Monoclinic Sr2Mg2Sb3 from first principles

The starting structure is a calculated one from the Alexandria database (agm005554961).

Our DFT code relaxed the cell in r2SCAN, with our DFT code's soft PAW datasets, plane waves to 500 eV, Gaussian smearing of 0.02 eV. A copy was also relaxed with PBEsol (our DFT code) and the machine-learned potential PET-OMAD-S.

Computing times, on virtual CPUs of a shared AMD EPYC server
Method | k-points | One run
r2SCAN (our DFT code) | 6×3×3 | 79 s on 2 CPUs
r2SCAN (VASP) | 6×3×3 | not given
PBEsol (our DFT code) | 6×3×3 | 1.9 min on 1 CPU
LAK (VASP) | 6×3×3 | not given
HSE06 (our DFT code) | 3×2×2 | 54 s on 2 CPUs
PET-OMAD-S | n/a | under 1 s on 1 CPU
One run is the wall time to compute the 14-atom cell from scratch, at fixed geometry with those k-points, plus any analysis of its bands, orbitals and charges, which differs between methods. Semilocal runs correct the energies, forces and stresses of HSE06 (our DFT code) for a coarse k-mesh, and a single run's time leaves them out.

{"space_group": "C2/m (No. 12)", "abc_angstrom": [17.494, 4.735, 13.136], "angles": [90, 125.72, 90], "sites": [["Mg", "4i", 0.0855, 0, 0.1563], ["Mg", "4i", 0.4587, 0, 0.1837], ["Sr", "4i", 0.1101, 0, 0.4591], ["Sr", "4i", 0.7669, 0, 0.1676], ["Sb", "4i", 0.8808, 0, 0.0327], ["Sb", "4i", 0.6558, 0, 0.3093], ["Sb", "4i", 0.4184, 0, 0.3722]]}

Property | r2SCAN | PBEsol | PET-OMAD-S
Formation energy (eV/atom) | −0.987 | −0.815 | −0.818
Bulk modulus (GPa) | n/a | 38 | 37
Shear modulus (GPa) | n/a | 24 | 23

At 0 K, PBEsol finds no imaginary vibration at the zone centre.